Crystal record: Cd4ZnHgSe6 (P1)

This crystal was derived from Cd2HgTe3 (Cc) by replacing 50% of the Hg by Zn in an ordered pattern, then replacing Te by Se.

VASP relaxed the cell in HSE06, with PBE PAW potentials (Zn, Se, Cd, Hg), a 450 eV cutoff, Gaussian smearing of 0.02 eV, 25% exact exchange screened at 0.2 1/Å, and energies, forces and stresses corrected to twice the k-points along each axis by r2SCAN's change. A copy was also relaxed with r2SCAN (VASP).

Computing times, on virtual CPUs of a shared Intel Xeon server
Method | k-points | One run
HSE06 (VASP) | 2×2×2 | 4.4 min on 8 CPUs
r2SCAN (VASP) | 4×4×3 | 4 min on 8 CPUs
mTASK (VASP) | 4×4×3 | 6.1 min on 4 CPUs
B3LYP (VASP) | 2×2×2 | 2.7 min on 8 CPUs
One run is the wall time to compute the 12-atom cell from scratch, at fixed geometry with those k-points, plus any analysis of its bands, orbitals and charges, which differs between methods. Semilocal runs correct the energies, forces and stresses of HSE06 (VASP) for a coarse k-mesh, and a single run's time leaves them out.

Spin-orbit coupling is left out of the properties listed below, though the crystal holds Hg. The HSE06 k-mesh is coarse, which can put its gap about 0.05 eV off.

data_Cd4ZnHgSe6
_symmetry_space_group_name_H-M 'P1'
_symmetry_Int_Tables_number 1
_cell_length_a 7.439
_cell_length_b 7.44
_cell_length_c 7.444
_cell_angle_alpha 80.42
_cell_angle_beta 60.02
_cell_angle_gamma 70.55
loop_
_atom_site_label
_atom_site_fract_x
_atom_site_fract_y
_atom_site_fract_z
Cd1 0.5841 0.0019 0.8321
Cd2 0.4163 0.4985 0.1664
Cd3 0.754 0.499 0.4916
Cd4 0.2487 0.0018 0.5008
Se1 0.1936 0.1181 0.8514
Se2 0.0366 0.6468 0.1683
Se3 0.3729 0.6241 0.5016
Se4 0.8777 0.1202 0.4817
Se5 0.5592 0.1189 0.1666
Se6 0.7066 0.6241 0.83
Zn1 0.915 0.0025 0.167
Hg1 0.0791 0.4986 0.8425

Method | Band gap (eV) | Formation energy (eV/atom) | Volume per atom (Å³)
HSE06 | 1.29 | −0.693 | 28.04
r2SCAN | 0.78 | −0.674 | 27.89

In HSE06 the gap is direct; the valence edge is mainly Se p; the conduction edge is mainly Se s and Cd s. Local-orbital PBEsol in the program GPAW disagrees on the band gap, giving 0.24 eV. PBEsol in the program VASP disagrees on the band gap, giving 0.27 eV.

At 0 K, the machine-learned potential SevenNet-0+D3(BJ) finds no imaginary vibration at the zone centre.